Relaxed structures: Cu2CdGeSe4

In Cu2CdGeSe4, one Se atom in 16 was replaced by S, Cl or Bi. All runs used one cell of 32 atoms, in which the atoms and the lattice relaxed.

S substituting for Se in Cu2CdGeSe4 (I-42m), 1 in 16, relaxed in r2SCAN:
32
Lattice="5.7602 5.7602 0 -5.7573 5.7573 -0.0091 0.0102 5.75 11.0297" pbc="T T T"
Ge -2.883 2.883 -0.005
Cd -0.002 5.762 0.029
Ge -2.861 8.621 0.007
Se -1.587 4.224 1.509
Se -4.205 7.294 1.498
Se 1.536 7.347 1.509
Se -1.534 9.965 1.498
Cu -0.007 2.892 2.734
Cu 2.868 5.768 2.734
Cu -2.979 5.695 2.857
Cu 0.065 8.739 2.857
Se 1.335 4.425 4.015
Se -1.314 7.074 3.992
Se 4.443 7.078 4.001
S 1.307 10.213 4.066
Cd 2.852 8.668 5.446
Ge 0.004 5.756 5.504
Cd -2.865 8.625 5.492
Ge 0.029 11.491 5.469
Se 1.351 7.09 6.98
Se -1.295 10.169 6.978
Se 4.431 10.17 6.98
Se 1.352 12.816 6.978
Cu -2.856 11.506 8.237
Cu 0.015 14.376 8.237
Cu 0.026 8.627 8.275
Cu 2.893 11.494 8.275
Se -1.539 7.299 9.532
Se -4.193 9.953 9.505
Se -1.529 13.049 9.524
Se 1.565 9.955 9.564
Cd -5.742 11.502 11.015

S substituting for Se in Cu2CdGeSe4 (I-42m), 1 in 16, relaxed in PBEsol:
32
Lattice="5.7195 5.7195 0 -5.7168 5.7168 -0.0079 0.0091 5.7104 10.962" pbc="T T T"
Ge -2.861 2.861 -0.004
Cd -0.001 5.721 0.029
Ge -2.839 8.559 0.009
Se -1.568 4.211 1.52
Se -4.19 7.233 1.51
Se 1.509 7.287 1.52
Se -1.513 9.909 1.51
Cu -0.01 2.876 2.718
Cu 2.843 5.729 2.718
Cu -2.959 5.658 2.84
Cu 0.061 8.679 2.84
Se -1.315 7.035 3.944
Se 1.339 4.38 3.974
Se 4.398 7.041 3.956
S 1.311 10.128 4.022
Cd 2.831 8.608 5.411
Ge 0.029 11.41 5.436
Ge 0.004 5.715 5.472
Cd -2.841 8.561 5.458
Se 1.354 7.053 6.957
Se -1.299 10.085 6.956
Se 4.386 10.085 6.957
Se 1.354 12.738 6.956
Cu 0.026 8.566 8.224
Cu -2.837 11.425 8.187
Cu 2.873 11.413 8.224
Cu 0.014 14.276 8.187
Se -4.176 9.895 9.428
Se -1.507 12.946 9.446
Se -1.516 7.235 9.455
Se 1.541 9.898 9.489
Cd -5.7 11.42 10.949

Cl substituting for Se in Cu2CdGeSe4 (I-42m), 1 in 16, spin-polarized, relaxed in r2SCAN:
32
Lattice="5.7448 5.7448 0 -5.7797 5.7797 0.0959 -0.1102 5.855 11.2719" pbc="T T T"
Ge -2.902 8.647 0.125
Cd -0.038 11.528 0.161
Se -1.483 4.192 1.496
Se 1.553 7.228 1.496
Se -4.237 7.337 1.653
Se -1.592 9.981 1.653
Cu -2.741 5.806 2.715
Cu -0.061 8.486 2.715
Cu -0.007 2.872 2.885
Cu 2.873 5.751 2.885
Cl 1.544 9.946 3.859
Se 4.434 7.055 4.142
Se 1.259 4.486 4.155
Se -1.433 7.178 4.185
Ge -0.087 5.832 5.647
Cd 2.905 8.585 5.618
Cd -2.967 8.711 5.796
Ge -0.018 11.507 5.844
Se 1.177 7.25 7.141
Se 4.239 10.313 7.141
Se -1.556 10.343 7.344
Se 1.147 13.046 7.344
Cu -0.174 8.764 8.499
Cu 2.725 11.664 8.499
Cu -3.114 11.7 8.586
Cu -0.211 14.603 8.586
Se 1.466 10.023 9.745
Se -1.651 7.396 9.818
Se -4.367 10.112 9.874
Se -1.703 13.192 9.854
Cd -0.092 11.581 11.212
Ge -2.99 8.734 11.311

Cl substituting for Se in Cu2CdGeSe4 (I-42m), 1 in 16, spin-polarized, relaxed in PBEsol:
32
Lattice="5.7081 5.7081 0 -5.7322 5.7322 0.088 -0.097 5.8051 11.1859" pbc="T T T"
Ge -2.868 8.577 0.119
Cd -0.018 11.434 0.146
Se -1.46 4.173 1.504
Se 1.535 7.168 1.504
Se -4.215 7.267 1.653
Se -1.559 9.923 1.653
Cu -2.74 5.748 2.708
Cu -0.04 8.448 2.708
Cu -0.008 2.847 2.864
Cu 2.861 5.716 2.864
Cl 1.538 9.878 3.821
Se 1.271 4.437 4.095
Se 4.406 7.01 4.102
Se -1.426 7.134 4.124
Ge -0.078 5.786 5.598
Cd 2.902 8.515 5.59
Cd -2.933 8.641 5.743
Ge 0.031 11.386 5.771
Se 1.182 7.212 7.108
Se 4.204 10.234 7.108
Se -1.542 10.254 7.289
Se 1.162 12.958 7.289
Cu -0.17 8.701 8.432
Cu 2.715 11.586 8.432
Cu -3.073 11.618 8.506
Cu -0.202 14.49 8.506
Se 1.464 9.952 9.644
Se -1.61 7.318 9.727
Se -4.326 10.034 9.759
Se -1.652 13.068 9.751
Cd -0.067 11.483 11.129
Ge -2.953 8.661 11.222

Bi substituting for Se in Cu2CdGeSe4 (I-42m), 1 in 16, relaxed in r2SCAN:
32
Lattice="5.7668 5.7668 0 -5.8079 5.8079 0.0188 -0.0387 5.8055 11.2411" pbc="T T T"
Ge -2.9 2.9 0.009
Cd -0.051 11.584 0.069
Se -1.465 4.193 1.477
Se 1.574 7.232 1.477
Se -4.231 7.378 1.539
Se -1.611 9.997 1.539
Cu -2.653 5.937 2.626
Cu -0.17 8.42 2.626
Cu 0 2.832 2.875
Cu 2.935 5.767 2.875
Bi 1.381 10.153 3.851
Se 1.291 4.475 4.111
Se 4.413 7.121 4.198
Se -1.402 7.169 4.217
Ge -0.015 5.782 5.671
Cd 2.873 8.66 5.711
Cd -2.995 8.762 5.711
Ge -0.015 11.548 5.666
Se 1.264 7.127 7.203
Se -1.439 10.306 7.201
Se 4.406 10.269 7.203
Se 1.228 12.972 7.201
Cu -0.107 8.706 8.412
Cu 2.828 11.641 8.412
Cu -2.984 11.619 8.499
Cu -0.086 14.518 8.499
Se 1.49 10.043 9.631
Se -1.601 7.368 9.763
Se -4.298 10.065 9.8
Se -1.664 13.197 9.753
Cd -0.06 11.593 11.129
Ge 2.786 8.748 11.203

Bi substituting for Se in Cu2CdGeSe4 (I-42m), 1 in 16, relaxed in PBEsol:
32
Lattice="5.7232 5.7232 0 -5.7587 5.7587 0.0164 -0.0336 5.7568 11.1803" pbc="T T T"
Cd -0.045 11.492 0.072
Se -1.423 4.153 1.489
Se 1.571 7.146 1.489
Se -4.194 7.29 1.556
Se -1.567 9.917 1.556
Cu -2.59 5.891 2.596
Cu -0.167 8.313 2.596
Cu 0.013 2.791 2.865
Cu 2.932 5.71 2.865
Bi 1.369 10.078 3.782
Se 1.293 4.43 4.056
Se -1.404 7.127 4.194
Se 4.364 7.082 4.169
Ge -0.011 5.734 5.64
Ge -0.008 11.454 5.635
Cd 2.837 8.609 5.676
Cd -2.98 8.703 5.676
Se 1.271 7.09 7.18
Se -1.435 10.213 7.175
Se 4.357 10.176 7.18
Se 1.233 12.881 7.175
Cu -0.105 8.636 8.368
Cu 2.81 11.551 8.368
Cu -2.955 11.53 8.455
Cu -0.083 14.401 8.455
Se 1.465 9.982 9.554
Se -1.569 7.292 9.692
Se -4.273 9.996 9.722
Se -1.635 13.082 9.687
Ge 2.759 8.687 11.147
Cd -0.058 11.505 11.077
Ge -2.912 8.635 11.186
